Relaxed structures: Cd3Hg2Te5

The amount of Ga in Cd3Hg2Te5 was varied, by putting it in place of one Cd atom (site 3 of 3) in cells of 30 and 20 atoms. In each cell the atoms and the lattice relaxed.

Cd3Hg2Te5 (R3m), relaxed in PBE+D4 (CP2K):
{"group": "R3m", "cell": {"a": 4.635, "c": 56.649}, "sites": [["Cd", "3a", 0, 0, 0.0002], ["Cd", "3a", 0, 0, 0.4], ["Cd", "3a", 0, 0, 0.7996], ["Hg", "3a", 0, 0, 0.1998], ["Hg", "3a", 0, 0, 0.6002], ["Te", "3a", 0, 0, 0.0502], ["Te", "3a", 0, 0, 0.2499], ["Te", "3a", 0, 0, 0.45], ["Te", "3a", 0, 0, 0.6505], ["Te", "3a", 0, 0, 0.8496]]}

Ga substituting for Cd (site 3 of 3) in Cd3Hg2Te5 (R3m), 11.1% Ga, relaxed in PBE (VASP):
30
Lattice="-7.0667 -4.08 0.0004 -0.0012 -8.1578 0.0002 2.3547 1.3595 18.9696" pbc="T T T"
Te -4.71 -8.139 2.883
Te -2.338 -4.088 2.883
Te -0.012 -0.007 2.871
Cd 0.024 -5.453 3.794
Cd -4.711 -5.411 3.794
Cd -2.372 -1.369 3.789
Te 0.067 -5.482 6.696
Te -4.715 -5.359 6.697
Te -2.426 -1.401 6.693
Cd -2.36 -6.801 7.619
Ga -4.71 -2.72 7.589
Cd -0.004 -2.721 7.619
Te -4.716 -2.723 10.324
Te 0.002 -2.722 10.45
Te -2.358 -6.795 10.45
Hg -4.707 -8.162 11.357
Hg -2.357 -4.073 11.357
Hg -0.005 -0.003 11.363
Te -4.711 -8.18 14.226
Te -2.374 -4.068 14.226
Te 0.017 0.01 14.231
Hg -4.71 -5.461 15.118
Hg -0.019 -5.426 15.118
Hg -2.337 -1.349 15.129
Te -4.714 -5.445 18.03
Te -0.007 -5.438 18.03
Te -2.354 -1.359 18.041
Cd 2.35 1.357 18.942
Cd -2.359 -6.795 18.958
Cd 0.001 -2.724 18.958

Ga substituting for Cd (site 3 of 3) in Cd3Hg2Te5 (R3m), 11.1% Ga, relaxed in PBE+D4 (CP2K):
30
Lattice="-6.9826 -4.0314 0.0002 -0.0026 -8.0583 0.0001 2.3271 1.3435 18.6691" pbc="T T T"
Te -4.654 -8.033 2.846
Te -2.304 -4.041 2.846
Te -0.015 -0.009 2.825
Cd 0.031 -5.39 3.735
Cd -4.655 -5.337 3.735
Cd -2.345 -1.354 3.729
Te 0.074 -5.418 6.596
Te -4.658 -5.286 6.596
Te -2.399 -1.385 6.593
Cd -2.329 -6.715 7.472
Ga -4.65 -2.685 7.482
Cd 0 -2.686 7.472
Te -4.665 -2.694 10.172
Te -2.332 -6.71 10.274
Te 0.003 -2.692 10.274
Hg -4.65 -8.066 11.167
Hg -2.33 -4.021 11.167
Hg -0.013 -0.007 11.175
Te -4.655 -8.093 14.002
Te -2.356 -4.011 14.002
Te 0.022 0.013 14.008
Hg -4.655 -5.411 14.875
Hg -0.033 -5.353 14.875
Hg -2.298 -1.327 14.902
Te -4.66 -5.382 17.749
Te -0.011 -5.372 17.749
Te -2.326 -1.343 17.773
Cd 2.318 1.338 18.634
Cd -2.333 -6.71 18.661
Cd 0.002 -2.693 18.661

Ga substituting for Cd (site 3 of 3) in Cd3Hg2Te5 (R3m), 16.7% Ga, relaxed in PBE (VASP):
20
Lattice="2.3828 -4.1272 0 7.0032 4.0433 -0.0251 -2.4101 1.36 18.9042" pbc="T T T"
Cd 6.986 4.034 -0.01
Te 4.682 -0.048 2.839
Te -0.018 -0.011 2.922
Cd 2.351 -1.394 3.795
Cd 4.616 2.665 3.769
Te 2.421 -1.354 6.72
Te 4.55 2.627 6.662
Ga 2.252 1.3 7.534
Cd 6.969 1.272 7.571
Te 2.339 1.35 10.258
Te 7.041 1.314 10.392
Hg 0.003 0.002 11.315
Hg 4.685 -0.047 11.269
Te 4.659 -0.062 14.144
Te -0.007 -0.004 14.18
Hg 4.634 2.676 15.015
Hg 2.32 -1.412 15.082
Te 4.635 2.676 17.945
Te 2.307 -1.42 17.983
Cd 2.286 1.32 18.851

Ga substituting for Cd (site 3 of 3) in Cd3Hg2Te5 (R3m), 16.7% Ga, relaxed in r2SCAN (VASP):
20
Lattice="2.3649 -4.0961 0 6.9244 3.9978 -0.0346 -2.4071 1.341 18.6692" pbc="T T T"
Cd 6.902 3.985 -0.019
Te 4.636 -0.054 2.802
Te -0.019 -0.011 2.897
Cd 2.327 -1.387 3.749
Cd 4.558 2.632 3.723
Te 2.39 -1.351 6.646
Te 4.48 2.586 6.588
Ga 2.202 1.271 7.419
Cd 6.88 1.241 7.478
Te 2.306 1.332 10.109
Te 6.96 1.288 10.271
Hg 4.62 -0.064 11.116
Hg 0.003 0.002 11.17
Te 4.591 -0.08 13.959
Te -0.013 -0.007 14.004
Hg 4.568 2.637 14.788
Hg 2.278 -1.416 14.9
Te 4.571 2.639 17.701
Te 2.269 -1.421 17.768
Cd 2.249 1.298 18.603

Ga substituting for Cd (site 3 of 3) in Cd3Hg2Te5 (R3m), 16.7% Ga, relaxed in PBE+D4 (CP2K):
20
Lattice="2.3643 -4.0951 0 6.8864 3.9759 -0.0395 -2.4103 1.3385 18.5881" pbc="T T T"
Cd 6.853 3.956 -0.001
Te 4.616 -0.065 2.77
Te -0.021 -0.012 2.903
Cd 2.322 -1.39 3.736
Cd 4.516 2.607 3.697
Te 2.388 -1.351 6.624
Te 4.443 2.565 6.55
Cd 6.844 1.221 7.384
Ga 2.177 1.257 7.43
Te 2.307 1.332 10.102
Te 6.946 1.28 10.18
Hg 4.625 -0.06 11.06
Hg -0.007 -0.004 11.107
Te 4.561 -0.097 13.899
Te -0.024 -0.014 13.935
Hg 4.525 2.612 14.728
Hg 2.248 -1.432 14.841
Te 4.544 2.623 17.626
Te 2.244 -1.434 17.699
Cd 2.223 1.284 18.501
